Relaxed structures: Zr12AgAl3

One point defect at a time was put into Zr12AgAl3: Zr vacancy (site 2 of 5); Ag-on-Zr antisite (site 2 of 5); Al-on-Zr antisite (site 5 of 5). The perfect cell has 32 atoms. Its lattice was held, and the atoms relaxed.

Zr12AgAl3 (P4/mmm), relaxed in r2SCAN:
{"group": "P4/mmm", "cell": {"a": 4.38, "c": 17.552}, "sites": [["Ag", "1c", 0.5, 0.5, 0], ["Al", "1d", 0.5, 0.5, 0.5], ["Al", "2h", 0.5, 0.5, 0.2494], ["Zr", "1a", 0, 0, 0], ["Zr", "1b", 0, 0, 0.5], ["Zr", "2g", 0, 0, 0.2506], ["Zr", "4i", 0, 0.5, 0.1276], ["Zr", "4i", 0, 0.5, 0.3757]]}

Zr12AgAl3 (P4/mmm), relaxed in PBEsol:
{"group": "P4/mmm", "cell": {"a": 4.331, "c": 17.332}, "sites": [["Ag", "1c", 0.5, 0.5, 0], ["Al", "1d", 0.5, 0.5, 0.5], ["Al", "2h", 0.5, 0.5, 0.2494], ["Zr", "1a", 0, 0, 0], ["Zr", "1b", 0, 0, 0.5], ["Zr", "2g", 0, 0, 0.2502], ["Zr", "4i", 0, 0.5, 0.1271], ["Zr", "4i", 0, 0.5, 0.3755]]}

A neutral Zr vacancy (site 2 of 5) in Zr12AgAl3 (P4/mmm), 32-atom cell, relaxed in r2SCAN:
{"group": "I4/mmm", "cell": {"a": 6.194, "c": 35.105}, "sites": [["Ag", "4d", 0, 0.5, 0.25], ["Al", "4c", 0, 0.5, 0], ["Al", "8g", 0, 0.5, 0.1222], ["Zr", "2a", 0, 0, 0], ["Zr", "4e", 0, 0, 0.1202], ["Zr", "4e", 0, 0, 0.2522], ["Zr", "4e", 0, 0, 0.3765], ["Zr", "16m", 0.2461, 0.2461, 0.441], ["Zr", "16m", 0.2464, 0.2464, 0.1848]]}

A neutral Zr vacancy (site 2 of 5) in Zr12AgAl3 (P4/mmm), 32-atom cell, relaxed in PBEsol:
{"group": "I4/mmm", "cell": {"a": 6.125, "c": 34.664}, "sites": [["Ag", "4d", 0, 0.5, 0.25], ["Al", "4c", 0, 0.5, 0], ["Al", "8g", 0, 0.5, 0.1224], ["Zr", "2a", 0, 0, 0], ["Zr", "4e", 0, 0, 0.1209], ["Zr", "4e", 0, 0, 0.2516], ["Zr", "4e", 0, 0, 0.3764], ["Zr", "16m", 0.2462, 0.2462, 0.4408], ["Zr", "16m", 0.2472, 0.2472, 0.1851]]}

A neutral Ag-on-Zr antisite (site 2 of 5) in Zr12AgAl3 (P4/mmm), 32-atom cell, relaxed in r2SCAN:
{"group": "I4/mmm", "cell": {"a": 6.194, "c": 35.105}, "sites": [["Ag", "2b", 0, 0, 0.5], ["Ag", "4d", 0, 0.5, 0.25], ["Al", "4c", 0, 0.5, 0], ["Al", "8g", 0, 0.5, 0.1237], ["Zr", "2a", 0, 0, 0], ["Zr", "4e", 0, 0, 0.1214], ["Zr", "4e", 0, 0, 0.2523], ["Zr", "4e", 0, 0, 0.3749], ["Zr", "16m", 0.2464, 0.2464, 0.1855], ["Zr", "16m", 0.2473, 0.2473, 0.4392]]}

A neutral Ag-on-Zr antisite (site 2 of 5) in Zr12AgAl3 (P4/mmm), 32-atom cell, relaxed in PBEsol:
{"group": "I4/mmm", "cell": {"a": 6.125, "c": 34.664}, "sites": [["Ag", "2b", 0, 0, 0.5], ["Ag", "4d", 0, 0.5, 0.25], ["Al", "4c", 0, 0.5, 0], ["Al", "8g", 0, 0.5, 0.1239], ["Zr", "2a", 0, 0, 0], ["Zr", "4e", 0, 0, 0.1221], ["Zr", "4e", 0, 0, 0.2517], ["Zr", "4e", 0, 0, 0.375], ["Zr", "16m", 0.2473, 0.2473, 0.1859], ["Zr", "16m", 0.2475, 0.2475, 0.439]]}

A neutral Al-on-Zr antisite (site 5 of 5) in Zr12AgAl3 (P4/mmm), 32-atom cell, relaxed in r2SCAN:
32
Lattice="4.3797 4.3797 0 4.3797 -4.3797 0 -4.3797 0 -17.5524" pbc="T T T"
Zr 0 -4.359 -17.545
Zr 0 -0.021 -17.545
Ag -2.178 2.19 -17.54
Ag 2.178 2.19 -17.54
Zr 0 -2.19 -15.334
Zr -2.19 0 -15.268
Zr 2.19 0 -15.268
Zr 0 2.19 -15.317
Al 2.194 -2.19 -13.152
Al 2.186 2.19 -13.152
Zr 0 -0.01 -13.098
Zr 4.38 0.01 -13.098
Al 0 -2.19 -10.964
Zr -2.19 0 -10.961
Zr 2.19 0 -10.961
Zr 0 2.19 -10.961
Al 2.18 -2.19 -8.801
Zr 0 -0.01 -8.83
Zr 4.38 0.01 -8.83
Al 2.199 2.19 -8.801
Zr 4.38 -2.19 -6.607
Zr 2.19 0 -6.623
Zr 6.57 0 -6.623
Zr 4.38 2.19 -6.569
Al 2.194 -2.19 -4.391
Zr 0 -0.003 -4.405
Zr 4.38 0.003 -4.405
Al 2.186 2.19 -4.391
Zr 4.38 -2.19 -2.24
Zr 2.19 0 -2.24
Zr 6.57 0 -2.24
Zr 4.38 2.19 -2.246

A neutral Al-on-Zr antisite (site 5 of 5) in Zr12AgAl3 (P4/mmm), 32-atom cell, relaxed in PBEsol:
32
Lattice="4.3307 4.3307 0 4.3307 -4.3307 0 -4.3307 0 -17.3321" pbc="T T T"
Zr 0 -4.319 -17.321
Zr 0 -0.012 -17.321
Ag -2.158 2.165 -17.323
Ag 2.158 2.165 -17.323
Zr 0 -2.165 -15.146
Zr -2.165 0 -15.09
Zr 2.165 0 -15.09
Zr 0 2.165 -15.136
Al 2.168 -2.165 -12.989
Al 2.163 2.165 -12.989
Zr 0 -0.01 -12.943
Zr 4.331 0.01 -12.943
Al 0 -2.165 -10.832
Zr -2.165 0 -10.826
Zr 2.165 0 -10.826
Zr 0 2.165 -10.826
Al 2.157 -2.165 -8.686
Zr 0 -0.011 -8.716
Zr 4.331 0.011 -8.716
Al 2.174 2.165 -8.686
Zr 4.331 -2.165 -6.513
Zr 2.165 0 -6.534
Zr 6.496 0 -6.534
Zr 4.331 2.165 -6.487
Al 2.169 -2.165 -4.333
Zr 0 -0.001 -4.346
Zr 4.331 0.001 -4.346
Al 2.161 2.165 -4.333
Zr 4.331 -2.165 -2.205
Zr 2.165 0 -2.202
Zr 6.496 0 -2.202
Zr 4.331 2.165 -2.21
